Relaxed structures: C5Si

One point defect at a time was put into strained C5Si: C vacancy (site 1 of 5); C vacancy (site 2 of 5); C interstitial. The perfect cell has 54 atoms. Its lattice was held, and the atoms relaxed.

A neutral C vacancy (site 1 of 5) in C5Si (P3m1), under +0.75% of biaxial strain in the (0001) plane ({111} on the underlying cubic axes), 54-atom cell, relaxed in PBEsol (GPAW):
{"group": "R3m", "cell": {"a": 8.206, "c": 20.23}, "sites": [["C", "3a", 0, 0, 0.0039], ["C", "3a", 0, 0, 0.2608], ["C", "3a", 0, 0, 0.3362], ["C", "3a", 0, 0, 0.6714], ["C", "3a", 0, 0, 0.9286], ["C", "9b", 0.11, 0.555, 0.1284], ["C", "9b", 0.1106, 0.5553, 0.7955], ["C", "9b", 0.1111, 0.2222, 0.7961], ["C", "9b", 0.2186, 0.1093, 0.6959], ["C", "9b", 0.2219, 0.4438, 0.6957], ["C", "9b", 0.222, 0.4439, 0.0281], ["C", "9b", 0.2221, 0.4441, 0.7711], ["C", "9b", 0.2221, 0.4443, 0.4381], ["C", "9b", 0.2222, 0.1111, 0.4369], ["C", "18c", 0.0007, 0.3317, 0.6703], ["C", "18c", 0.0008, 0.3265, 0.595], ["Si", "9b", 0.0984, 0.1967, 0.5559], ["Si", "9b", 0.1103, 0.5551, 0.8895], ["Si", "9b", 0.111, 0.2221, 0.8898]]}

A neutral C vacancy (site 2 of 5) in C5Si (P3m1), under +0.75% of biaxial strain in the (0001) plane ({111} on the underlying cubic axes), 54-atom cell, relaxed in PBEsol (GPAW):
{"group": "R3m", "cell": {"a": 8.206, "c": 20.23}, "sites": [["C", "3a", 0, 0, 0.0025], ["C", "3a", 0, 0, 0.2594], ["C", "3a", 0, 0, 0.3348], ["C", "3a", 0, 0, 0.67], ["C", "3a", 0, 0, 0.9272], ["C", "9b", 0.1099, 0.555, 0.127], ["C", "9b", 0.1106, 0.5553, 0.7941], ["C", "9b", 0.1111, 0.2222, 0.7946], ["C", "9b", 0.2186, 0.1093, 0.6944], ["C", "9b", 0.2219, 0.4438, 0.6942], ["C", "9b", 0.222, 0.4439, 0.0266], ["C", "9b", 0.2221, 0.4441, 0.7697], ["C", "9b", 0.2221, 0.4443, 0.4366], ["C", "9b", 0.2222, 0.1111, 0.4355], ["C", "18c", 0.0007, 0.3317, 0.6689], ["C", "18c", 0.0008, 0.3265, 0.5936], ["Si", "9b", 0.0984, 0.1967, 0.5545], ["Si", "9b", 0.1103, 0.5551, 0.888], ["Si", "9b", 0.111, 0.2221, 0.8884]]}

A neutral C interstitial in C5Si (P3m1), under +0.75% of biaxial strain in the (0001) plane ({111} on the underlying cubic axes), 54-atom cell, spin-polarized, relaxed in PBEsol (GPAW):
55
Lattice="8.2062 0 0 4.1031 7.1067 0 4.1031 2.3689 6.7434" pbc="T T T"
Si 5.468 0.029 0.011
Si 1.376 2.372 0.018
Si 4.112 2.378 0.011
Si 6.833 2.383 0.022
Si 8.199 4.769 0.018
Si 10.954 4.762 0.005
Si 2.761 0.032 0.071
C 1.37 0.818 0.847
C 6.86 0.795 0.801
C 2.741 3.18 0.788
C 5.472 3.2 0.801
C 8.211 3.178 0.787
C 6.849 5.541 0.847
C 9.581 5.547 0.788
C 4.116 5.552 0.799
C 4.119 0.816 0.852
C 5.463 3.171 2.333
C 8.21 3.178 2.307
C 10.937 3.173 2.306
C 6.837 5.535 2.335
C 9.569 5.542 2.306
C 12.31 5.545 2.317
C 8.197 7.908 2.325
C 10.934 7.909 2.333
C 13.668 7.917 2.335
C 2.709 1.588 2.826
C 5.426 1.57 2.836
C 8.211 1.609 2.839
C 4.098 3.959 2.827
C 6.852 3.963 2.839
C 9.579 3.968 2.819
C 5.455 6.325 2.85
C 8.186 6.315 2.826
C 10.934 6.333 2.827
C 10.874 1.593 4.34
C 4.078 3.938 4.343
C 9.589 3.974 4.344
C 8.169 6.277 4.34
C 10.905 6.326 4.343
C 9.266 8.525 4.309
C 8.303 1.648 4.352
C 6.932 4.023 4.352
C 5.446 6.32 4.373
C 3.934 2.323 4.819
C 9.609 2.373 4.838
C 8.212 4.792 4.838
C 9.435 7.009 4.819
C 5.478 4.725 4.867
C 10.936 4.752 4.853
C 6.796 7.099 4.851
C 12.287 7.145 4.867
C 7.234 2.614 4.968
C 6.043 1.927 5.253
Si 4.153 2.38 6.724
Si 9.594 7.169 6.724
